Relaxed structures: NiAl7

In NiAl7, every Ni atom was replaced by Co, Cu or Pt. Each began in the structure of NiAl7, and the atoms and the lattice relaxed within its symmetry.

CuAl7 (Cmmm), relaxed in PBE (VASP):
{"group": "Cmmm", "cell": {"a": 7.862, "b": 11.513, "c": 2.799}, "sites": [["Al", "2a", 0, 0, 0], ["Al", "4i", 0, 0.2423, 0], ["Al", "8q", 0.2347, 0.3788, 0.5], ["Cu", "2b", 0, 0.5, 0]]}

PtAl7 (Cmmm), held on the lattice of NiAl7, relaxed in PBE (VASP):
{"group": "Cmmm", "cell": {"a": 7.666, "b": 11.609, "c": 2.778}, "sites": [["Al", "2a", 0, 0, 0], ["Al", "4i", 0, 0.2379, 0], ["Al", "8q", 0.2355, 0.3774, 0.5], ["Pt", "2b", 0, 0.5, 0]]}
